Relaxed structures: Bi5SbS4Te5

The amount of Ge in Bi5SbS4Te5 was varied, by putting it in place of one Bi atom (site 2 of 5) in cells of 30 and 15 atoms. In each cell the atoms and the lattice relaxed.

Bi5SbS4Te5 (Cm), relaxed in LDA (CP2K):
{"group": "Cm", "cell": {"a": 19.459, "b": 4.185, "c": 13.441, "beta": 127.01}, "sites": [["Bi", "2a", 0.0392, 0.5, 0.865], ["Bi", "2a", 0.1273, 0, 0.4714], ["Bi", "2a", 0.2067, 0, 0.1961], ["Bi", "2a", 0.294, 0.5, 0.7982], ["Bi", "2a", 0.4649, 0, 0.1527], ["S", "2a", 0.1196, 0.5, 0.5974], ["S", "2a", 0.2144, 0.5, 0.0694], ["S", "2a", 0.3768, 0, 0.395], ["S", "2a", 0.4573, 0.5, 0.2815], ["Sb", "2a", 0.3678, 0.5, 0.5151], ["Te", "2a", 0.0574, 0, 0.72], ["Te", "2a", 0.1682, 0.5, 0.3347], ["Te", "2a", 0.2715, 0, 0.9389], ["Te", "2a", 0.3382, 0, 0.6586], ["Te", "2a", 0.4966, 0.5, 0.006]]}

Ge substituting for Bi (site 2 of 5) in Bi5SbS4Te5 (Cm), 10% Ge, relaxed in r2SCAN+D3(BJ) (our DFT code):
30
Lattice="0.0144 -8.4121 0.0081 9.9968 -2.1197 -0.0334 1.1974 2.0904 10.7891" pbc="T T T"
Te 3.852 -2.108 0.582
Te 3.918 -6.325 0.773
Bi 8.211 -8.427 1.277
Bi 7.954 -4.204 1.393
Bi 2.295 -8.4 2.225
Bi 2.369 -4.159 2.241
Te 6.505 -6.34 2.935
Te 6.437 -2.075 2.855
Te 10.3 -8.452 3.647
Te 10.272 -4.25 3.621
S 3.953 -0.04 4.431
S 3.993 -4.211 4.5
Sb 8.406 -6.165 5.132
Sb 8.5 -1.936 5.13
Bi 2.842 -6.374 5.798
Bi 2.773 -2.118 5.772
S 7.275 -8.482 6.344
S 7.238 -4.304 6.396
Te 10.79 -6.367 7.147
Te 0.854 -0.012 7.292
S 4.378 -6.566 7.971
S 4.342 -1.951 7.977
Bi 8.826 -4.28 8.59
Bi 8.805 -0.036 8.602
Ge 3.327 -0.016 9.013
Bi 3.079 -4.16 9.297
S 7.642 -6.35 9.904
S 7.609 -2.168 9.901
Te 1.257 2.065 10.733
Te 1.318 -2.114 10.763

Ge substituting for Bi (site 2 of 5) in Bi5SbS4Te5 (Cm), 10% Ge, relaxed in rVV10 (our DFT code):
30
Lattice="0.0083 -8.5788 0.0081 9.9458 -2.1545 0.0247 1.2565 2.133 11.0235" pbc="T T T"
Te 3.914 -2.146 0.641
Te 3.965 -6.45 0.783
Bi 8.153 -8.591 1.356
Bi 7.933 -4.29 1.47
Bi 2.309 -8.562 2.279
Bi 2.378 -4.241 2.285
Te 6.428 -6.468 3.04
Te 6.368 -2.12 2.962
Te 10.236 -8.612 3.802
Te 10.216 -4.329 3.777
S 4.036 -0.038 4.527
S 4.068 -4.302 4.582
Sb 8.309 -6.281 5.347
Sb 8.408 -1.974 5.333
Bi 2.905 -6.485 5.915
Bi 2.86 -2.16 5.898
S 7.163 -8.629 6.584
S 7.13 -4.357 6.627
Te 10.771 -6.487 7.363
Te 0.878 -0.019 7.441
S 4.492 -6.644 8.113
S 4.475 -2.03 8.109
Bi 8.767 -4.341 8.844
Bi 8.756 -0.026 8.851
Ge 3.414 -0.004 9.206
Bi 3.22 -4.253 9.433
S 7.579 -6.471 10.188
S 7.55 -2.202 10.184
Te 1.39 -2.165 10.975
Te 1.344 2.096 10.951

Ge substituting for Bi (site 2 of 5) in Bi5SbS4Te5 (Cm), 10% Ge, relaxed in LDA (CP2K):
30
Lattice="0.0038 -8.3301 0.0016 9.6132 -2.0871 0.0484 1.2441 2.0799 10.7225" pbc="T T T"
Te 3.797 -2.074 0.583
Te 3.867 -6.252 0.744
Bi 7.888 -8.334 1.34
Bi 7.66 -4.174 1.458
Bi 2.235 -8.332 2.201
Bi 2.306 -4.145 2.22
Te 6.135 -2.051 2.906
Te 6.176 -6.293 2.979
Te 9.894 -8.331 3.733
Te 9.871 -4.17 3.718
S 4.023 -4.166 4.439
S 3.983 -0.018 4.392
Sb 8.044 -6.216 5.224
Sb 8.139 -2.048 5.224
Bi 2.814 -6.279 5.742
Bi 2.784 -2.072 5.731
S 6.875 -8.336 6.429
S 6.87 -4.179 6.462
Te 10.419 -6.268 7.175
Te 0.888 0 7.254
S 4.395 -6.463 7.905
S 4.393 -1.895 7.893
Bi 8.496 -4.189 8.629
Bi 8.475 0.005 8.625
Ge 3.328 -0.012 8.956
Bi 3.125 -4.153 9.179
S 7.282 -6.25 9.942
S 7.251 -2.106 9.943
Te 1.355 -6.291 10.633
Te 1.39 -2.051 10.65

Ge substituting for Bi (site 2 of 5) in Bi5SbS4Te5 (Cm), 20% Ge, relaxed in r2SCAN+D3(BJ) (our DFT code):
15
Lattice="0 -4.1613 0 -9.8397 2.0807 0.1969 -0.9965 2.0807 -10.7686" pbc="T T T"
Te -7.021 2.081 -9.96
Bi -2.86 0 -9.464
Bi -8.589 0 -8.36
Te -4.563 2.081 -7.872
Te -0.777 0 -7.091
S -6.949 0 -6.106
Sb -2.621 -2.081 -5.606
Bi -8.141 2.081 -4.786
S -3.836 0 -4.414
Te -10.127 0 -3.307
S -6.735 -2.081 -2.5
Bi -2.333 0 -2.143
Ge -7.807 0 -1.473
S -3.57 -2.081 -0.87
Te -9.764 -2.081 0.147

Ge substituting for Bi (site 2 of 5) in Bi5SbS4Te5 (Cm), 20% Ge, relaxed in rVV10 (our DFT code):
15
Lattice="0 -4.2559 0 -9.8184 2.1279 0.119 -1.0844 2.1279 -11.011" pbc="T T T"
Te -7.042 2.128 -10.228
Bi -2.937 0 -9.686
Bi -8.645 0 -8.62
Te -4.657 2.128 -8.065
Te -0.871 0 -7.228
S -6.931 0 -6.343
Sb -2.738 -2.128 -5.684
Bi -8.116 2.128 -4.988
S -3.971 0 -4.457
Te -10.143 0 -3.456
S -6.619 -2.128 -2.719
Bi -2.408 0 -2.184
Ge -7.703 0 -1.647
S -3.637 -2.128 -0.868
Te -9.722 -2.128 0.05

Ge substituting for Bi (site 2 of 5) in Bi5SbS4Te5 (Cm), 20% Ge, relaxed in LDA (CP2K):
15
Lattice="0 -4.1257 0 -9.5042 2.0629 0.0531 -1.1181 2.0629 -10.6766" pbc="T T T"
Te -6.861 2.063 -10.038
Bi -2.898 0 -9.384
Bi -8.405 0 -8.443
Te -4.58 2.063 -7.819
Te -0.884 0 -6.996
S -6.654 0 -6.227
Sb -2.687 -2.063 -5.512
Bi -7.873 2.063 -4.894
S -3.944 0 -4.303
Te -9.831 0 -3.42
S -6.421 -2.063 -2.649
Bi -2.347 0 -2.125
Ge -7.519 0 -1.62
S -3.592 -2.063 -0.823
Te -9.364 -2.063 -0.059
